Relaxed structures: TaNbFe4Al2

Films of TaNbFe4Al2 with (11-20) faces were cut to different thicknesses. Each has the bulk's composition, and bare surfaces. Indices refer to the conventional cell of the ordered crystal (R-3m). On the cubic axes of the simpler crystal in which Nb and Ta aren't told apart, (11-20) is of the type {110}. The in-plane lattice was held at the bulk's, and all atoms relaxed.

The (11-20) surface of TaNbFe4Al2 (R-3m), 4.2 Å film, relaxed in PBE (GPAW) (doubtful):
16
Lattice="7.2511 0 0 -2.4162 6.8354 0 0 0 15.0882" pbc="T T F"
Al 1.201 1.711 6.403
Al 3.634 5.124 6.403
Nb 3.626 0 6.484
Ta -1.208 3.418 6.508
Fe 6.135 0.789 6.624
Fe -1.3 6.046 6.624
Fe 3.522 2.637 6.658
Fe 1.313 4.198 6.658
Fe 2.521 0.781 8.431
Fe 2.314 6.055 8.431
Fe -0.092 2.629 8.464
Fe 4.927 4.207 8.464
Ta 0 0 8.58
Nb 2.417 3.418 8.605
Al 4.842 1.706 8.686
Al -0.007 5.129 8.686

The (11-20) surface of TaNbFe4Al2 (R-3m), 6.3 Å film, relaxed in PBE (GPAW) (doubtful):
24
Lattice="7.2511 0 0 -2.4162 6.8354 0 0 0 17.1765" pbc="T T F"
Al 1.202 1.709 6.386
Al 3.633 5.126 6.386
Nb 3.626 0 6.491
Ta -1.208 3.418 6.524
Fe 6.075 0.823 6.597
Fe 3.578 2.588 6.612
Fe 1.257 4.247 6.612
Fe -1.241 6.012 6.597
Ta 0 0 8.588
Fe 2.457 0.824 8.588
Al 4.832 1.702 8.588
Fe -0.042 2.591 8.588
Nb 2.417 3.418 8.588
Fe 4.877 4.245 8.588
Al 0.003 5.133 8.588
Fe 2.378 6.011 8.588
Fe 6.075 0.823 10.58
Fe 3.578 2.588 10.564
Fe 1.257 4.247 10.564
Fe -1.241 6.012 10.58
Nb 3.626 0 10.686
Ta -1.208 3.418 10.652
Al 1.202 1.709 10.79
Al 3.633 5.126 10.79

The (11-20) surface of TaNbFe4Al2 (R-3m), 8.4 Å film, relaxed in PBE (GPAW) (doubtful):
32
Lattice="7.2511 0 0 -2.4162 6.8354 0 0 0 19.2647" pbc="T T F"
Al 1.202 1.711 6.379
Al 3.633 5.124 6.379
Nb 3.626 0 6.458
Ta -1.208 3.418 6.518
Fe 6.078 0.815 6.603
Fe 3.571 2.586 6.62
Fe 1.264 4.25 6.62
Fe -1.243 6.02 6.603
Fe 2.44 0.837 8.549
Fe 2.395 5.999 8.549
Ta 0 0 8.589
Al 4.831 1.704 8.587
Fe -0.022 2.577 8.559
Nb 2.417 3.418 8.587
Fe 4.857 4.258 8.559
Al 0.004 5.131 8.587
Nb 3.626 0 10.678
Fe 6.065 0.841 10.706
Al 1.212 1.713 10.678
Fe 3.603 2.581 10.715
Ta -1.208 3.418 10.676
Fe 1.232 4.254 10.715
Al 3.623 5.122 10.678
Fe -1.23 5.995 10.706
Fe 2.472 0.832 12.644
Fe 2.363 6.004 12.644
Ta 0 0 12.746
Fe -0.035 2.603 12.662
Fe 4.87 4.233 12.662
Nb 2.417 3.418 12.807
Al 4.841 1.707 12.886
Al -0.006 5.129 12.886

The (11-20) surface of TaNbFe4Al2 (R-3m), 10.4 Å film, relaxed in PBE (GPAW) (doubtful):
40
Lattice="7.2511 0 0 -2.4162 6.8354 0 0 0 21.3529" pbc="T T F"
Al 1.203 1.709 6.383
Al 3.632 5.126 6.383
Nb 3.626 0 6.457
Ta -1.208 3.418 6.533
Fe 6.075 0.815 6.595
Fe 3.573 2.583 6.61
Fe 1.262 4.253 6.61
Fe -1.241 6.021 6.595
Ta 0 0 8.581
Fe 2.439 0.838 8.558
Al 4.832 1.703 8.581
Fe -0.019 2.576 8.569
Nb 2.417 3.418 8.573
Fe 4.854 4.259 8.569
Al 0.003 5.133 8.581
Fe 2.396 5.997 8.558
Nb 3.626 0 10.676
Fe 6.039 0.855 10.676
Al 1.211 1.708 10.676
Fe 3.627 2.561 10.676
Ta -1.208 3.418 10.676
Fe 1.208 4.275 10.676
Al 3.623 5.127 10.676
Fe -1.204 5.98 10.676
Ta 0 0 12.772
Fe 2.439 0.838 12.795
Al 4.832 1.703 12.772
Fe -0.019 2.576 12.784
Nb 2.417 3.418 12.779
Fe 4.854 4.259 12.784
Al 0.003 5.133 12.772
Fe 2.396 5.997 12.795
Fe 3.573 2.583 14.743
Fe 1.262 4.253 14.743
Fe 6.075 0.815 14.758
Ta -1.208 3.418 14.82
Fe -1.241 6.021 14.758
Nb 3.626 0 14.896
Al 1.203 1.709 14.97
Al 3.632 5.126 14.97
